Relaxed structures: WMo3Te8

One point defect at a time was put into WMo3Te8: W-on-Mo antisite (site 2 of 2); Mo interstitial. The perfect cell has 24 atoms. Its lattice was held, and the atoms relaxed.

A neutral Mo interstitial in WMo3Te8 (Imm2), 24-atom cell, spin-polarized, relaxed in rev-vdW-DF2 (VASP):
25
Lattice="0 0 -7.0701 -6.1229 0 -3.535 3.0615 14.067 -1.7675" pbc="T T T"
Te -4.024 5.195 -10.697
Te -2.096 12.325 -10.52
Te -0.991 8.99 -8.878
Te -5.168 1.906 -8.734
Te -1.088 4.79 -8.715
Te 0.963 12.34 -8.744
Mo -1.903 6.998 -7.298
Te -4.064 5.254 -7.184
Te -4.048 8.822 -7.091
Mo -4.157 0.064 -6.976
Te -2.108 12.317 -6.966
Te -2.122 1.884 -6.935
Te 1.852 9.639 -6.738
Mo 1.12 7.063 -5.479
Te -0.93 5.25 -5.373
Te -1.015 8.827 -5.34
W -1.072 0.066 -5.191
Te -5.141 1.909 -5.221
Te 0.926 12.394 -5.141
Mo -3.44 7.719 -4.636
Mo -4.178 0.098 -3.438
Te -2.112 1.887 -3.437
Mo -1.736 6.835 -3.277
Mo 0.651 6.833 -1.893
W -1.06 0.113 -1.64
